Computed properties of NaBeAs (F-43m)

This crystal was derived from LiBeSb (P63/mmc; itself made from NaBeSb by substitution) by replacing Sb by As, then replacing Li by Na, then relaxing it anew from a structure of space group F-43m.

How was it computed?
Structure relaxed by PBE in the program Quantum ESPRESSO. Also run on that structure: G0W0@PBEsol (VASP). Relaxed separately: the machine-learned potential PET-MAD-S 1.6.

Computing times, on virtual CPUs of a shared server
Method | k-points | One run
PBE (Quantum ESPRESSO) | 9×9×9 | 21 s on 1 CPU
mBJ (VASP) | 9×9×9 | not given
HSE06@PBE (GPAW) | 5×5×5 | not given
G0W0@PBEsol (VASP) | 4×4×4 | not given
PET-MAD-S 1.6 | n/a | under 1 s on 1 CPU
One run is the wall time to compute the 3-atom cell from scratch, at fixed geometry with those k-points, plus any analysis of its bands, orbitals and charges, which differs between methods.

The G0W0@PBEsol gap is rough, as its k-mesh is coarse.

Where are the atoms?
data_NaBeAs
_symmetry_space_group_name_H-M 'F-43m'
_symmetry_Int_Tables_number 216
_cell_length_a 5.857
_cell_length_b 5.857
_cell_length_c 5.857
_cell_angle_alpha 90
_cell_angle_beta 90
_cell_angle_gamma 90
loop_
_atom_site_label
_atom_site_fract_x
_atom_site_fract_y
_atom_site_fract_z
Na1 0 0 0
Be1 0.25 0.25 0.25
As1 0 0 0.5

What does the calculation predict?
Property | PBE | G0W0@PBEsol | PET-MAD-S 1.6
Band gap (eV) | 1.62 | 2.35 | n/a
Formation energy (eV/atom) | −0.087 | n/a | −0.219
Volume per atom (Å³) | 16.74 | n/a | 16.42
Mean static permittivity | 13.3 | n/a | n/a
Bulk modulus (GPa) | 57 | n/a | 62

In PBE the gap is indirect; the valence edge is mainly As p; the conduction edge is mainly Be p and Na s.

What has been measured?
A sample of this composition has been made, with a cell that fits P63/mmc (Tiburtius et al., 1977).

What is known of its stability?
At 0 K, PBE finds no imaginary vibration at the zone centre. In PBE another structure, of space group P63/mmc, lies 308 meV/atom lower.